Relaxed structures: Fe3Si

In Fe3Si, one Fe atom in 24 (next to 4 Fe and 4 Si) was replaced by Zr or Ta. All runs used one cell of 32 atoms, in which the atoms and the lattice relaxed.

Zr substituting for Fe (next to 4 Fe and 4 Si) in Fe3Si (Fm-3m), 1 in 24, spin-polarized, relaxed in r2SCAN:
{"group": "F-43m", "cell": {"a": 11.414}, "sites": [["Fe", "4b", 0, 0, 0.5], ["Fe", "4c", 0.25, 0.25, 0.25], ["Fe", "4d", 0.25, 0.25, 0.75], ["Fe", "16e", 0.1244, 0.1244, 0.6244], ["Fe", "16e", 0.1306, 0.1306, 0.1306], ["Fe", "24f", 0, 0, 0.2496], ["Fe", "24g", 0.0021, 0.25, 0.25], ["Si", "16e", 0.1222, 0.1222, 0.3778], ["Si", "16e", 0.1358, 0.1358, 0.8642], ["Zr", "4a", 0, 0, 0]]}

Zr substituting for Fe (next to 4 Fe and 4 Si) in Fe3Si (Fm-3m), 1 in 24, spin-polarized, relaxed in PBEsol:
{"group": "F-43m", "cell": {"a": 11.187}, "sites": [["Fe", "4b", 0, 0, 0.5], ["Fe", "4c", 0.25, 0.25, 0.25], ["Fe", "4d", 0.25, 0.25, 0.75], ["Fe", "16e", 0.1237, 0.1237, 0.6237], ["Fe", "16e", 0.1304, 0.1304, 0.1304], ["Fe", "24f", 0, 0, 0.2494], ["Fe", "24g", 0.0009, 0.25, 0.25], ["Si", "16e", 0.124, 0.124, 0.376], ["Si", "16e", 0.134, 0.134, 0.866], ["Zr", "4a", 0, 0, 0]]}

Zr substituting for Fe (next to 4 Fe and 4 Si) in Fe3Si (Fm-3m), 1 in 24, spin-polarized, relaxed in r2SCAN+rVV10:
{"group": "F-43m", "cell": {"a": 11.375}, "sites": [["Fe", "4b", 0, 0, 0.5], ["Fe", "4c", 0.25, 0.25, 0.25], ["Fe", "4d", 0.25, 0.25, 0.75], ["Fe", "16e", 0.1244, 0.1244, 0.6244], ["Fe", "16e", 0.1305, 0.1305, 0.1305], ["Fe", "24f", 0, 0, 0.2497], ["Fe", "24g", 0.0021, 0.25, 0.25], ["Si", "16e", 0.1226, 0.1226, 0.3774], ["Si", "16e", 0.1356, 0.1356, 0.8644], ["Zr", "4a", 0, 0, 0]]}

Zr substituting for Fe (next to 4 Fe and 4 Si) in Fe3Si (Fm-3m), 1 in 24, spin-polarized, relaxed in HSE06:
{"group": "F-43m", "cell": {"a": 11.587}, "sites": [["Fe", "4b", 0, 0, 0.5], ["Fe", "4c", 0.25, 0.25, 0.25], ["Fe", "4d", 0.25, 0.25, 0.75], ["Fe", "16e", 0.1243, 0.1243, 0.6243], ["Fe", "16e", 0.1304, 0.1304, 0.1304], ["Fe", "24f", 0, 0, 0.2487], ["Fe", "24g", 0.0025, 0.25, 0.25], ["Si", "16e", 0.1173, 0.1173, 0.3827], ["Si", "16e", 0.1375, 0.1375, 0.8625], ["Zr", "4a", 0, 0, 0]]}

Ta substituting for Fe (next to 4 Fe and 4 Si) in Fe3Si (Fm-3m), 1 in 24, spin-polarized, relaxed in r2SCAN:
{"group": "F-43m", "cell": {"a": 11.345}, "sites": [["Fe", "4b", 0, 0, 0.5], ["Fe", "4c", 0.25, 0.25, 0.25], ["Fe", "4d", 0.25, 0.25, 0.75], ["Fe", "16e", 0.1246, 0.1246, 0.6246], ["Fe", "16e", 0.1287, 0.1287, 0.1287], ["Fe", "24f", 0, 0, 0.2482], ["Fe", "24g", 0.0027, 0.25, 0.25], ["Si", "16e", 0.1231, 0.1231, 0.3769], ["Si", "16e", 0.1334, 0.1334, 0.8666], ["Ta", "4a", 0, 0, 0]]}

Ta substituting for Fe (next to 4 Fe and 4 Si) in Fe3Si (Fm-3m), 1 in 24, spin-polarized, relaxed in PBEsol:
{"group": "F-43m", "cell": {"a": 11.153}, "sites": [["Fe", "4b", 0, 0, 0.5], ["Fe", "4c", 0.25, 0.25, 0.25], ["Fe", "4d", 0.25, 0.25, 0.75], ["Fe", "16e", 0.1239, 0.1239, 0.6239], ["Fe", "16e", 0.1291, 0.1291, 0.1291], ["Fe", "24f", 0, 0, 0.2476], ["Fe", "24g", 0.0012, 0.25, 0.25], ["Si", "16e", 0.1242, 0.1242, 0.3758], ["Si", "16e", 0.1326, 0.1326, 0.8674], ["Ta", "4a", 0, 0, 0]]}

Ta substituting for Fe (next to 4 Fe and 4 Si) in Fe3Si (Fm-3m), 1 in 24, spin-polarized, relaxed in r2SCAN+rVV10:
{"group": "F-43m", "cell": {"a": 11.307}, "sites": [["Fe", "4b", 0, 0, 0.5], ["Fe", "4c", 0.25, 0.25, 0.25], ["Fe", "4d", 0.25, 0.25, 0.75], ["Fe", "16e", 0.1246, 0.1246, 0.6246], ["Fe", "16e", 0.1287, 0.1287, 0.1287], ["Fe", "24f", 0, 0, 0.2483], ["Fe", "24g", 0.0027, 0.25, 0.25], ["Si", "16e", 0.1233, 0.1233, 0.3767], ["Si", "16e", 0.1333, 0.1333, 0.8667], ["Ta", "4a", 0, 0, 0]]}

Ta substituting for Fe (next to 4 Fe and 4 Si) in Fe3Si (Fm-3m), 1 in 24, spin-polarized, relaxed in HSE06:
{"group": "F-43m", "cell": {"a": 11.542}, "sites": [["Fe", "4b", 0, 0, 0.5], ["Fe", "4c", 0.25, 0.25, 0.25], ["Fe", "4d", 0.25, 0.25, 0.75], ["Fe", "16e", 0.1247, 0.1247, 0.6247], ["Fe", "16e", 0.1285, 0.1285, 0.1285], ["Fe", "24f", 0, 0, 0.2479], ["Fe", "24g", 0.0031, 0.25, 0.25], ["Si", "16e", 0.1172, 0.1172, 0.3828], ["Si", "16e", 0.1349, 0.1349, 0.8651], ["Ta", "4a", 0, 0, 0]]}
